Relaxed structures: Fe4C

In Fe4C, the spins of the Fe atoms were started parallel, alternating in sign from one plane of Fe to the next, or absent. The atoms, the lattice and the sizes of the moments relaxed in each state.

Fe4C (Pm-3m), spins ferromagnetic, relaxed in PBE (GPAW):
{"group": "Pm-3m", "cell": {"a": 3.78}, "sites": [["C", "1b", 0.5, 0.5, 0.5], ["Fe", "1a", 0, 0, 0], ["Fe", "3c", 0, 0.5, 0.5]]}

Fe4C (Pm-3m), no spin, relaxed in PBE (GPAW):
{"group": "Pm-3m", "cell": {"a": 3.696}, "sites": [["C", "1b", 0.5, 0.5, 0.5], ["Fe", "1a", 0, 0, 0], ["Fe", "3c", 0, 0.5, 0.5]]}
